Relaxed structures: Ni3RuPt2

The amount of Cu in Ni3RuPt2 was varied, by putting it in place of one Ni atom (site 1 of 2) in cells of 36, 24 and 12 atoms. In each cell the atoms and the lattice relaxed.

Ni3RuPt2 (C2/m), spin-polarized, relaxed in r2SCAN (doubtful):
{"group": "C2/m", "cell": {"a": 4.626, "b": 8.033, "c": 4.473, "beta": 109.92}, "sites": [["Ni", "2a", 0, 0, 0], ["Ni", "4g", 0, 0.3404, 0], ["Pt", "4h", 0, 0.1665, 0.5], ["Ru", "2d", 0, 0.5, 0.5]]}

Cu substituting for Ni (site 1 of 2) in Ni3RuPt2 (C2/m), 5.56% Cu, spin-polarized, relaxed in PBEsol:
{"group": "C2/m", "cell": {"a": 13.801, "b": 7.964, "c": 8.844, "beta": 110.3}, "sites": [["Cu", "2a", 0, 0, 0], ["Ni", "2c", 0, 0, 0.5], ["Ni", "4g", 0, 0.3415, 0], ["Ni", "4h", 0, 0.3409, 0.5], ["Ni", "4i", 0.1665, 0.5, 0.4997], ["Ni", "4i", 0.1669, 0.5, 0.0004], ["Ni", "8j", 0.1666, 0.1595, 0.5006], ["Ni", "8j", 0.1669, 0.1592, 0.0001], ["Pt", "8j", 0.0004, 0.1673, 0.2513], ["Pt", "8j", 0.1664, 0.333, 0.7505], ["Pt", "8j", 0.1667, 0.3326, 0.2496], ["Ru", "4i", 0.0004, 0.5, 0.25], ["Ru", "4i", 0.1665, 0, 0.7508], ["Ru", "4i", 0.1687, 0, 0.2538]]}

Cu substituting for Ni (site 1 of 2) in Ni3RuPt2 (C2/m), 8.33% Cu, spin-polarized, relaxed in PBEsol:
{"group": "C2/m", "cell": {"a": 11.301, "b": 7.963, "c": 8.438, "beta": 126.77}, "sites": [["Cu", "2a", 0, 0, 0], ["Ni", "2d", 0, 0.5, 0.5], ["Ni", "4g", 0, 0.3413, 0], ["Ni", "4h", 0, 0.1587, 0.5], ["Ni", "4i", 0.2494, 0.5, 0.2497], ["Ni", "8j", 0.2495, 0.3405, 0.749], ["Pt", "8j", 0.1244, 0.3325, 0.3745], ["Pt", "8j", 0.1256, 0.1671, 0.8744], ["Ru", "4i", 0.1253, 0.5, 0.8756], ["Ru", "4i", 0.1263, 0, 0.3791]]}

Cu substituting for Ni (site 1 of 2) in Ni3RuPt2 (C2/m), 16.7% Cu, spin-polarized, relaxed in PBEsol:
{"group": "C2/m", "cell": {"a": 8.442, "b": 7.966, "c": 4.608, "beta": 100.44}, "sites": [["Cu", "2a", 0, 0, 0], ["Ni", "2d", 0, 0.5, 0.5], ["Ni", "4g", 0, 0.3418, 0], ["Ni", "4h", 0, 0.1595, 0.5], ["Pt", "8j", 0.2489, 0.3323, 0.7498], ["Ru", "4i", 0.2464, 0.5, 0.2531]]}

Cu substituting for Ni (site 1 of 2) in Ni3RuPt2 (C2/m), 16.7% Cu, spin-polarized, relaxed in r2SCAN (doubtful):
{"group": "C2/m", "cell": {"a": 8.588, "b": 8.042, "c": 4.634, "beta": 100.8}, "sites": [["Cu", "2a", 0, 0, 0], ["Ni", "2d", 0, 0.5, 0.5], ["Ni", "4g", 0, 0.3401, 0], ["Ni", "4h", 0, 0.1587, 0.5], ["Pt", "8j", 0.2467, 0.333, 0.7491], ["Ru", "4i", 0.2497, 0, 0.7481]]}
